Trigonal LiNaHgF6 from first principles

LiNaHgF6 was built from CsNaHgF6 (P312) by replacing Cs by Li.

r2SCAN: meta-GGA DFT (our DFT code), gave the structure
HSE06: hybrid DFT (our DFT code), relaxed for itself
PBEsol: plane-wave DFT (our DFT code), relaxed for itself
HISS+SOC: hybrid DFT (our DFT code), relaxed for itself

Computing times, on virtual CPUs of a shared AMD EPYC server
Method | k-points | One run
r2SCAN (our DFT code) | 6×6×5 | 26 s on 1 CPU
PBEsol (our DFT code) | 6×6×5 | 22 s on 1 CPU
r2SCAN+SOC (our DFT code) | 6×6×5 | 40 s on 1 CPU
HSE06 (our DFT code) | 6×6×5 | 70 s on 2 CPUs
HISS+SOC (our DFT code) | 6×6×5 | 2.5 min on 8 CPUs
One run is the wall time to compute the 9-atom cell from scratch, at fixed geometry with those k-points, plus any analysis of its bands, orbitals and charges, which differs between methods.

The cell's proportions changed by 34% as it relaxed. HSE06 tends to make a metal's bands too wide and its moments too large, so a GGA is often nearer to measurement. HISS is a doubly range-separated hybrid on PBE, with exact exchange only at middle range. The density of states is a broadened average over interpolated bands, and can be 20% or more from the value at the Fermi level itself.

The crystal is trigonal (P312). Its primitive cell in POSCAR format:
LiNaHgF6
1.0
5.501 0 0
-2.7505 4.764 0
0 0 4.3223
F Na Li Hg
6 1 1 1
Direct
0.3374 0.0175 0.7573
0.9825 0.32 0.7573
0.68 0.6626 0.7573
0.9825 0.6626 0.2427
0.68 0.0175 0.2427
0.3374 0.32 0.2427
0.3333 0.6667 0.5
0 0 0
0.6667 0.3333 0.5

Formation energy (eV/atom): r2SCAN gives −1.846, HSE06 gives −1.607, PBEsol gives −1.706
Volume per atom (Å³): r2SCAN gives 12.59, HSE06 gives 13.07, PBEsol gives 12.88, HISS+SOC gives 13.15
Density of states at E_F (states/eV per atom): r2SCAN gives 0.88, HSE06 gives 0.81, PBEsol gives 0.93
Highest phonon at Γ (cm⁻¹): r2SCAN gives 425, PBEsol gives 419

It has no band gap in r2SCAN, and the states at the Fermi level are mainly F p and Hg d. It has none in HSE06 either.

At 0 K, r2SCAN finds it unstable, with imaginary vibration at the zone centre (down to 178i cm⁻¹), though local-orbital PBEsol in the program SIESTA finds no imaginary vibration at the zone centre.